Cubic MgHgZn2 from first principles

MgHgZn2 was built from MgAuZn2 (Fm-3m; itself made from AuAgCd2 by substitution) by replacing Au by Hg.

VASP relaxed the cell in PBEsol, with PBE PAW potentials (Mg, Zn, Hg), a 500 eV cutoff, Gaussian smearing of 0.1 eV. A copy was also relaxed with the machine-learned potential PET-OMat-S.

Computing times, on virtual CPUs of a shared server
Method | k-points | One run
PBEsol (VASP) | 10×10×10 | 50 s on 1 CPU
PET-OMat-S | n/a | under 1 s on 1 CPU
One run is the wall time to compute the 4-atom cell from scratch, at fixed geometry with those k-points, plus any analysis of its bands, orbitals and charges, which differs between methods.

A machine-learned potential finds that this structure, once disturbed, distorts and gains at least 107 meV per atom. The density of states is a broadened average over interpolated bands, and can be 20% or more from the value at the Fermi level itself. The Fermi velocity is from interpolated bands, which at times puts it 10 to 20% too low.

Property | PBEsol | PET-OMat-S
Formation energy (eV/atom) | 0.015 | 0.059
Volume per atom (Å³) | 17.54 | 18.46
Density of states at E_F (states/eV per atom) | 0.32 | n/a
Highest phonon at Γ (cm⁻¹) | 201 | 181
Mean Fermi velocity (10⁵ m/s) | 13.3 | n/a

It has no band gap in PBEsol.

At 0 K, PBEsol finds no imaginary vibration at the zone centre, though PET-OMat-S finds it unstable against strain.

The crystal is cubic (Fm-3m). Its primitive cell in JSON:
{"lattice_angstrom": [[0.0, 3.2737, 3.2737], [3.2737, 0.0, 3.2737], [3.2737, 3.2737, 0.0]], "species": ["Mg", "Zn", "Zn", "Hg"], "fractional": [[0.0, 0.0, 0.0], [0.25, 0.25, 0.25], [0.75, 0.75, 0.75], [0.5, 0.5, 0.5]]}